Relaxed structures: CdZrO2Se

In CdZrO2Se, every Cd atom was replaced by Zn, Hg or Pb. Each began in the structure of CdZrO2Se, and the atoms and the lattice relaxed within its symmetry.

ZnZrO2Se (P4/mmm), held on the lattice of CdZrO2Se, relaxed in PBEsol (Quantum ESPRESSO):
{"group": "P4/mmm", "cell": {"a": 4.016, "c": 5.612}, "sites": [["O", "2e", 0, 0.5, 0.5], ["Se", "1c", 0.5, 0.5, 0], ["Zn", "1a", 0, 0, 0], ["Zr", "1d", 0.5, 0.5, 0.5]]}
